Relaxed structures: La2Pt2Au

Films of La2Pt2Au were cut with (100) or (101) faces. Each has the bulk's composition, and bare surfaces. Indices refer to the conventional cell of the ordered crystal (P4/mbm). The in-plane lattice was held at the bulk's, and all atoms relaxed.

The (100) surface of La2Pt2Au (P4/mbm), 11.5 Å film, relaxed in r2SCAN:
15
Lattice="7.8298 0 0 0 3.9042 0 0 0 23.3622" pbc="T T F"
Pt 3.24 1.952 6.445
La 5.345 0 6.716
Au 7.406 1.952 8.14
La 2.153 0 8.587
Pt 4.565 1.952 8.978
La 6.252 0 10.537
Pt 1.06 1.952 10.594
Au 3.915 1.952 11.681
La 1.578 0 12.825
Pt 6.77 1.952 12.768
Pt 3.265 1.952 14.384
La 5.677 0 14.775
Au 0.423 1.952 15.222
La 2.484 0 16.646
Pt 4.59 1.952 16.917

The (100) surface of La2Pt2Au (P4/mbm), 11.5 Å film, relaxed in PBEsol:
15
Lattice="7.6922 0 0 0 3.8866 0 0 0 23.3622" pbc="T T F"
Pt 3.16 1.943 6.523
La 5.252 0 6.773
Au 7.261 1.943 8.211
La 2.102 0 8.621
Pt 4.46 1.943 9.012
La 6.148 0 10.542
Pt 1.083 1.943 10.626
Au 3.846 1.943 11.681
Pt 6.61 1.943 12.736
La 1.544 0 12.821
Pt 3.232 1.943 14.351
La 5.59 0 14.741
Au 0.431 1.943 15.151
La 2.44 0 16.589
Pt 4.533 1.943 16.839

The (101) surface of La2Pt2Au (P4/mbm), 12.1 Å film, relaxed in r2SCAN:
35
Lattice="7.8298 0 0 0 8.7491 0 0 0 24.6106" pbc="T T F"
La 6.612 1.672 6.637
Pt 2.891 6.98 6.928
Pt 4.617 0.24 7.607
Au 0.14 7.663 7.611
La 1.422 4.675 7.752
La 5.306 5.891 8.176
Pt 1.157 1.671 8.289
Au 3.901 2.661 8.826
Pt 6.767 3.439 8.954
La 2.525 8.131 9.557
La 6.452 0.423 9.969
Pt 2.928 5.13 10.125
Au 0.006 6.03 10.506
La 1.317 2.931 11.117
Pt 4.911 6.957 11.063
La 5.342 4.01 11.604
Pt 1.04 8.678 11.949
Au 3.915 0.816 12.305
Pt 6.79 1.704 12.661
La 2.487 6.372 13.007
Pt 2.918 3.425 13.547
La 6.513 7.45 13.493
Au 7.824 4.351 14.105
Pt 4.902 5.251 14.486
La 1.378 1.21 14.641
La 5.305 2.251 15.053
Pt 1.063 6.942 15.656
Au 3.928 7.72 15.785
Pt 6.673 8.711 16.321
La 2.524 4.49 16.435
La 6.408 5.707 16.858
Pt 3.212 1.393 17.003
Au 7.69 2.718 17
Pt 4.939 3.401 17.682
La 1.218 8.71 17.974

The (101) surface of La2Pt2Au (P4/mbm), 12.1 Å film, relaxed in PBEsol:
35
Lattice="7.6922 0 0 0 8.6183 0 0 0 24.6106" pbc="T T F"
La 6.516 1.68 6.674
Pt 2.807 6.94 6.966
Pt 4.506 0.293 7.632
La 1.394 4.635 7.749
Au 0.113 7.586 7.677
La 5.208 5.828 8.213
Pt 1.206 1.674 8.285
Au 3.871 2.685 8.85
Pt 6.684 3.402 9.009
La 2.48 8.028 9.59
La 6.323 0.459 9.984
Pt 2.876 5.075 10.118
Au 0.007 5.977 10.46
La 1.312 2.88 11.099
Pt 4.837 6.871 11.084
La 5.258 3.97 11.621
Pt 0.997 8.522 11.941
Au 3.846 0.804 12.305
Pt 6.695 1.704 12.67
La 2.434 6.256 12.99
Pt 2.856 3.355 13.527
La 6.38 7.346 13.511
Au 7.685 4.25 14.15
Pt 4.816 5.151 14.493
La 1.369 1.149 14.626
La 5.212 2.198 15.02
Pt 1.008 6.824 15.601
Au 3.821 7.541 15.76
Pt 6.486 8.552 16.326
La 2.484 4.399 16.397
Au 7.58 2.64 16.933
La 6.298 5.591 16.862
Pt 3.186 1.315 16.978
Pt 4.886 3.287 17.644
La 1.176 8.547 17.937
